Relaxed structures: ZrSnO4

Films of ZrSnO4 with (001) faces were cut to different thicknesses. Each has the bulk's composition, and bare surfaces. The in-plane lattice was held at the bulk's, and all atoms relaxed.

ZrSnO4 (I41/amd), relaxed in PBE (Quantum ESPRESSO):
{"group": "I4_1/amd", "origin": 2, "cell": {"a": 6.857, "c": 6.893}, "sites": [["O", "16h", 0, 0.0583, 0.6638], ["Sn", "4a", 0, 0.25, 0.875], ["Zr", "4b", 0, 0.25, 0.375]]}

The (001) surface of ZrSnO4 (I41/amd), 3.4 Å film, relaxed in PBE (Quantum ESPRESSO):
12
Lattice="6.857 0 0 0 6.857 0 0 0 15.2635" pbc="T T F"
O 0 1.643 5.762
O 0 5.214 5.762
Zr 0 3.428 6.607
Sn 0 0 6.951
O 2.149 3.428 7.011
O 4.708 3.428 7.011
Sn 3.428 0 8.313
O 1.28 3.428 8.252
O 5.577 3.428 8.252
Zr 3.428 3.428 8.656
O 3.428 1.643 9.501
O 3.428 5.214 9.501

The (001) surface of ZrSnO4 (I41/amd), 5.2 Å film, relaxed in PBE (Quantum ESPRESSO):
18
Lattice="6.857 0 0 0 6.857 0 0 0 16.986" pbc="T T F"
Sn 3.428 0 5.915
O 1.962 3.428 6.973
O 4.895 3.428 6.973
O 0 1.458 7.171
O 0 5.399 7.171
O 3.428 1.257 7.542
O 3.428 5.6 7.542
Zr 0 3.428 7.696
Sn 0 0 8.493
Zr 3.428 3.428 8.493
Zr 3.428 0 9.29
O 1.257 3.428 9.444
O 5.6 3.428 9.444
O 1.458 0 9.815
O 5.399 0 9.815
O 3.428 1.962 10.013
O 3.428 4.895 10.013
Sn 0 3.428 11.071

The (001) surface of ZrSnO4 (I41/amd), 6.9 Å film, relaxed in PBE (Quantum ESPRESSO):
24
Lattice="6.857 0 0 0 6.857 0 0 0 18.7085" pbc="T T F"
Sn 3.428 0 6.599
O 0 1.513 6.748
O 0 5.344 6.748
O 2.087 3.428 6.941
O 4.77 3.428 6.941
Zr 0 3.428 7.435
Sn 0 0 7.975
O 3.428 1.301 8.177
O 3.428 5.556 8.177
Zr 3.428 3.428 8.609
O 1.261 3.428 9.181
O 5.596 3.428 9.181
O 1.261 0 9.528
O 5.596 0 9.528
Zr 3.428 0 10.1
O 3.428 2.127 10.532
O 3.428 4.73 10.532
Sn 0 3.428 10.733
Zr 0 0 11.273
O 2.087 0 11.767
O 4.77 0 11.767
O 0 1.915 11.961
O 0 4.942 11.961
Sn 3.428 3.428 12.11
